Relaxed structures: CoPdZrSi2

In CoPdZrSi2, every Pd atom was replaced by Ni, Ru or Pt. Each began in the structure of CoPdZrSi2, and the atoms and the lattice relaxed within its symmetry.

CoPdZrSi2 (F222), relaxed in HSE06:
{"group": "F222", "cell": {"a": 5.359, "b": 9.957, "c": 16.136}, "sites": [["Co", "4c", 0.25, 0.25, 0.25], ["Co", "8h", 0.25, 0.25, 0.0855], ["Pd", "4d", 0.25, 0.25, 0.75], ["Pd", "8h", 0.25, 0.25, 0.5816], ["Si", "8f", 0, 0.1148, 0.5], ["Si", "16k", 0.0225, 0.116, 0.1669], ["Zr", "4a", 0, 0, 0], ["Zr", "8g", 0, 0, 0.3335]]}

CoNiZrSi2 (F222), relaxed in PBEsol:
{"group": "F222", "cell": {"a": 5.226, "b": 9.677, "c": 15.735}, "sites": [["Co", "4c", 0.25, 0.25, 0.25], ["Co", "8h", 0.25, 0.25, 0.084], ["Ni", "4d", 0.25, 0.25, 0.75], ["Ni", "8h", 0.25, 0.25, 0.5826], ["Si", "8f", 0, 0.1199, 0.5], ["Si", "16k", 0.0033, 0.1201, 0.1667], ["Zr", "4a", 0, 0, 0], ["Zr", "8g", 0, 0, 0.3333]]}

CoNiZrSi2 (F222), relaxed in HSE06:
{"group": "F222", "cell": {"a": 5.205, "b": 9.655, "c": 15.852}, "sites": [["Co", "4c", 0.25, 0.25, 0.25], ["Co", "8h", 0.25, 0.25, 0.0851], ["Ni", "4d", 0.25, 0.25, 0.75], ["Ni", "8h", 0.25, 0.25, 0.5815], ["Si", "8f", 0, 0.1205, 0.5], ["Si", "16k", 0.0024, 0.1212, 0.1668], ["Zr", "4a", 0, 0, 0], ["Zr", "8g", 0, 0, 0.3334]]}

CoRuZrSi2 (F222), relaxed in PBEsol:
{"group": "F222", "cell": {"a": 5.456, "b": 9.519, "c": 16.467}, "sites": [["Co", "4c", 0.25, 0.25, 0.25], ["Co", "8h", 0.25, 0.25, 0.084], ["Ru", "4d", 0.25, 0.25, 0.75], ["Ru", "8h", 0.25, 0.25, 0.5823], ["Si", "8f", 0, 0.1224, 0.5], ["Si", "16k", 0.0136, 0.1236, 0.1665], ["Zr", "4a", 0, 0, 0], ["Zr", "8g", 0, 0, 0.3327]]}

CoRuZrSi2 (F222), relaxed in HSE06:
{"group": "F222", "cell": {"a": 5.478, "b": 9.454, "c": 16.536}, "sites": [["Co", "4d", 0.25, 0.25, 0.75], ["Co", "8h", 0.25, 0.25, 0.5844], ["Ru", "4c", 0.25, 0.25, 0.25], ["Ru", "8h", 0.25, 0.25, 0.0821], ["Si", "8f", 0, 0.1245, 0], ["Si", "16k", 0.0119, 0.1257, 0.6665], ["Zr", "4b", 0, 0, 0.5], ["Zr", "8g", 0, 0, 0.1671]]}

CoPtZrSi2 (F222), relaxed in PBEsol:
{"group": "F222", "cell": {"a": 5.37, "b": 9.962, "c": 16.141}, "sites": [["Co", "4c", 0.25, 0.25, 0.25], ["Co", "8h", 0.25, 0.25, 0.0825], ["Pt", "4d", 0.25, 0.25, 0.75], ["Pt", "8h", 0.25, 0.25, 0.5831], ["Si", "8f", 0, 0.1141, 0.5], ["Si", "16k", 0.0271, 0.1152, 0.1665], ["Zr", "4a", 0, 0, 0], ["Zr", "8g", 0, 0, 0.3333]]}

CoPtZrSi2 (F222), relaxed in HSE06:
{"group": "F222", "cell": {"a": 5.347, "b": 10.045, "c": 16.081}, "sites": [["Co", "4c", 0.25, 0.25, 0.25], ["Co", "8h", 0.25, 0.25, 0.0835], ["Pt", "4d", 0.25, 0.25, 0.75], ["Pt", "8h", 0.25, 0.25, 0.5822], ["Si", "8f", 0, 0.1133, 0.5], ["Si", "16k", 0.0253, 0.3852, 0.3334], ["Zr", "4a", 0, 0, 0], ["Zr", "8g", 0, 0, 0.3335]]}

CoNiZrSi2 (F222), held on the lattice of CoPdZrSi2, spin-polarized, relaxed in r2SCAN:
{"group": "F222", "cell": {"a": 5.39, "b": 9.984, "c": 16.163}, "sites": [["Co", "4c", 0.25, 0.25, 0.25], ["Co", "8h", 0.25, 0.25, 0.0821], ["Ni", "4d", 0.25, 0.25, 0.75], ["Ni", "8h", 0.25, 0.25, 0.5842], ["Si", "8f", 0, 0.1222, 0.5], ["Si", "16k", 0.0049, 0.1225, 0.1667], ["Zr", "4a", 0, 0, 0], ["Zr", "8g", 0, 0, 0.3331]]}

CoNiZrSi2 (F222), held on the lattice of CoPdZrSi2, spin-polarized, relaxed in PBEsol:
{"group": "F222", "cell": {"a": 5.364, "b": 9.952, "c": 16.072}, "sites": [["Co", "4c", 0.25, 0.25, 0.25], ["Co", "8h", 0.25, 0.25, 0.084], ["Ni", "4d", 0.25, 0.25, 0.75], ["Ni", "8h", 0.25, 0.25, 0.5825], ["Si", "8f", 0, 0.121, 0.5], ["Si", "16k", 0.0037, 0.1213, 0.1667], ["Zr", "4a", 0, 0, 0], ["Zr", "8g", 0, 0, 0.3333]]}

CoNiZrSi2 (F222), held on the lattice of CoPdZrSi2, spin-polarized, relaxed in HSE06 (doubtful):
{"group": "F222", "cell": {"a": 5.359, "b": 9.959, "c": 16.134}, "sites": [["Co", "4c", 0.25, 0.25, 0.25], ["Co", "8h", 0.25, 0.25, 0.0819], ["Ni", "4d", 0.25, 0.25, 0.75], ["Ni", "8h", 0.25, 0.25, 0.5841], ["Si", "8f", 0, 0.1204, 0.5], ["Si", "16k", 0.0002, 0.1212, 0.8332], ["Zr", "4a", 0, 0, 0], ["Zr", "8g", 0, 0, 0.3335]]}
